Computed properties of HfPdCdAl (F-43m)

This crystal was modelled from HfPdAuAl (F-43m) by replacing Au by Cd.

How was it computed?
The geometry is from r2SCAN (our DFT code, 500 eV cutoff) under symmetry constraints. Values from the hybrid HSE06 (our DFT code), PBEsol (our DFT code) and the machine-learned potential MACE-MPA-0 follow a separate relaxation.

Computing times, on virtual CPUs of a shared AMD EPYC server
Method | k-points | One run
r2SCAN (our DFT code) | 11×11×11 | 42 s on 1 CPU
PBEsol (our DFT code) | 11×11×11 | 19 s on 1 CPU
MS-PBEl (VASP) | 11×11×11 | not given
SCAN (GPAW) | 11×11×11 | not given
HISS (our DFT code) | 9×9×9 | 51 s on 6 CPUs
HSE06 (our DFT code) | 9×9×9 | 44 s on 6 CPUs
MACE-MPA-0 | n/a | under 1 s on 1 CPU
PBEsol+DMFT (w2dynamics) | 16×16×16 | not given
One run is the wall time to compute the 4-atom cell from scratch, at fixed geometry with those k-points, plus any analysis of its bands, orbitals and charges, which differs between methods. DMFT's k-points and times are for primitive cells, which can have fewer atoms, and one run covers its bands and all the iterations of its loop.

The Fermi velocity is from interpolated bands, which at times puts it 10 to 20% too low. HSE06 tends to make a metal's bands too wide and its moments too large, so a GGA is often nearer to measurement. The density of states is a broadened average over interpolated bands, and can be 20% or more from the value at the Fermi level itself.

Where are the atoms?
The crystal is cubic, F-43m (No. 216), with a = 6.556 Å. Its sites are Al 4b (0, 0, 1/2); Pd 4c (1/4, 1/4, 1/4); Hf 4a (0, 0, 0); Cd 4d (1/4, 1/4, 3/4).

What is known of its stability?
At 0 K, PBEsol finds no imaginary vibration at the zone centre, though MACE-MPA-0 finds it unstable, with imaginary vibration in a supercell of 32 atoms (down to 44i cm⁻¹).

What does the calculation predict?
Formation energy (eV/atom): r2SCAN gives −0.359, HSE06 gives −0.416, PBEsol gives −0.370, MACE-MPA-0 gives −0.342
Volume per atom (Å³): r2SCAN gives 17.61, HSE06 gives 17.73, PBEsol gives 17.33, MACE-MPA-0 gives 17.96
Bulk modulus (GPa): r2SCAN gives 134, HSE06 gives 130, PBEsol gives 136, MACE-MPA-0 gives 122
Density of states at E_F (states/eV per atom): r2SCAN gives 0.34, HSE06 gives 0.30, PBEsol gives 0.36
Shear modulus (GPa): r2SCAN gives 23, HSE06 gives 23, PBEsol gives 22, MACE-MPA-0 gives 21
Highest phonon at Γ (cm⁻¹): HSE06 gives 214, PBEsol gives 217, MACE-MPA-0 gives 220
Mean Fermi velocity (10⁵ m/s): r2SCAN gives 7.0, HSE06 gives 7.9, PBEsol gives 6.5

It has no band gap in r2SCAN. It has none in HISS or HSE06 either. Dynamical mean-field theory (PBEsol+DMFT in w2dynamics; U = 5.1 eV and J = 0.7 eV on Pd d) describes the paramagnet at 600 K. Such results depend on U and J. The paramagnet is a Fermi liquid. It has a mass enhancement of 1.0 and no large unscreened d moment.